Relaxed structures: CrMoN2

Hydrostatic pressure was applied to CrMoN2. The atoms and the lattice relaxed at each pressure.

CrMoN2 (P4/mmm), at 3 GPa, spin-polarized, relaxed in PBEsol (VASP):
{"group": "P4/mmm", "cell": {"a": 2.971, "c": 4.166}, "sites": [["Cr", "1a", 0, 0, 0], ["Mo", "1d", 0.5, 0.5, 0.5], ["N", "1b", 0, 0, 0.5], ["N", "1c", 0.5, 0.5, 0]]}

CrMoN2 (P4/mmm), at 6 GPa, spin-polarized, relaxed in PBEsol (VASP):
{"group": "P4/mmm", "cell": {"a": 2.962, "c": 4.153}, "sites": [["Cr", "1a", 0, 0, 0], ["Mo", "1d", 0.5, 0.5, 0.5], ["N", "1b", 0, 0, 0.5], ["N", "1c", 0.5, 0.5, 0]]}

CrMoN2 (P4/mmm), at 9 GPa, spin-polarized, relaxed in PBEsol (VASP):
{"group": "P4/mmm", "cell": {"a": 2.954, "c": 4.141}, "sites": [["Cr", "1a", 0, 0, 0], ["Mo", "1d", 0.5, 0.5, 0.5], ["N", "1b", 0, 0, 0.5], ["N", "1c", 0.5, 0.5, 0]]}
